Relaxed structures: Sb6Se4Te5

Sheets with different numbers of layers were taken from layered Sb6Se4Te5, stacked as in the bulk. Each sheet stands free in vacuum, and its atoms and in-plane lattice relaxed.

A sheet of Sb6Se4Te5 (C2/m), 1 layer, relaxed in r2SCAN+D3(BJ):
15
Lattice="10.9551 -0.0021 0 -0.7877 4.081 0 0 0 20.5347" pbc="T T F"
Te 2.368 0.457 6.523
Te 9.466 1.827 6.649
Se 5.513 3.181 6.924
Sb 3.187 2.732 8.236
Sb 0.043 0.008 8.391
Sb 7.097 1.37 8.454
Se 7.841 3.63 10.21
Te 4.703 0.908 10.267
Se 0.777 2.267 10.325
Sb 2.309 0.446 12.081
Sb 9.363 1.807 12.144
Sb 5.432 3.165 12.299
Se 3.106 2.716 13.611
Te 10.108 4.067 13.886
Te 7.039 1.359 14.012

A sheet of Sb6Se4Te5 (C2/m), 1 layer, relaxed in rVV10:
15
Lattice="11.1757 0.0008 0 -0.8024 4.1576 0 0 0 20.5347" pbc="T T F"
Te 2.394 0.462 6.471
Te 9.653 1.863 6.584
Se 5.626 3.242 6.838
Sb 3.242 2.782 8.205
Sb 0.037 0.007 8.368
Sb 7.232 1.396 8.386
Se 7.987 3.698 10.227
Te 4.798 0.926 10.267
Se 0.807 2.312 10.308
Sb 2.364 0.456 12.148
Sb 9.559 1.845 12.167
Sb 5.552 3.228 12.33
Se 3.168 2.768 13.697
Te 10.317 4.147 13.951
Te 7.203 1.39 14.063

A sheet of Sb6Se4Te5 (C2/m), 2 layers, relaxed in r2SCAN+D3(BJ):
30
Lattice="10.969 -0.0031 0 -0.789 4.0881 0 0 0 30.6235" pbc="T T F"
Te 2.365 0.456 6.456
Te 9.478 1.829 6.583
Se 5.511 3.184 6.854
Sb 3.185 2.735 8.161
Sb 0.034 0.007 8.321
Sb 7.095 1.369 8.379
Se 7.844 3.634 10.125
Te 4.705 0.908 10.193
Se 0.777 2.27 10.267
Sb 2.315 0.447 12.017
Sb 9.368 1.808 12.039
Sb 5.42 3.166 12.222
Se 3.112 2.721 13.562
Te 10.117 4.073 13.784
Te 7.026 1.356 13.93
Te 0.841 2.283 16.694
Te 7.93 3.651 16.84
Se 4.755 0.918 17.061
Sb 2.448 0.472 18.402
Sb 9.469 1.828 18.584
Sb 5.553 3.192 18.606
Se 7.091 1.369 20.356
Te 3.163 2.731 20.43
Se 0.024 0.005 20.499
Sb 0.772 2.269 22.245
Sb 7.834 3.632 22.303
Sb 4.683 0.904 22.462
Se 2.356 0.455 23.769
Te 9.358 1.806 24.041
Te 5.503 3.182 24.167

A sheet of Sb6Se4Te5 (C2/m), 2 layers, relaxed in rVV10:
30
Lattice="11.2189 -0.0003 0 -0.8059 4.1757 0 0 0 30.6235" pbc="T T F"
Te 2.392 0.462 6.449
Te 9.695 1.871 6.565
Se 5.637 3.254 6.807
Sb 3.248 2.793 8.163
Sb 0.026 0.005 8.34
Sb 7.247 1.399 8.347
Te 4.812 0.929 10.225
Se 8.008 3.711 10.174
Se 0.813 2.322 10.294
Sb 2.381 0.46 12.116
Sb 9.58 1.849 12.094
Sb 5.543 3.235 12.285
Se 3.188 2.781 13.694
Te 10.357 4.165 13.874
Te 7.192 1.388 14.016
Te 0.856 2.331 16.608
Te 8.104 3.73 16.75
Se 4.86 0.938 16.93
Sb 2.505 0.483 18.339
Sb 9.687 1.87 18.53
Sb 5.667 3.259 18.508
Se 7.235 1.396 20.329
Se 0.04 0.008 20.449
Te 3.236 2.79 20.399
Sb 0.801 2.32 22.276
Sb 8.021 3.714 22.283
Sb 4.799 0.926 22.46
Se 2.411 0.465 23.816
Te 9.572 1.848 24.059
Te 5.656 3.257 24.175
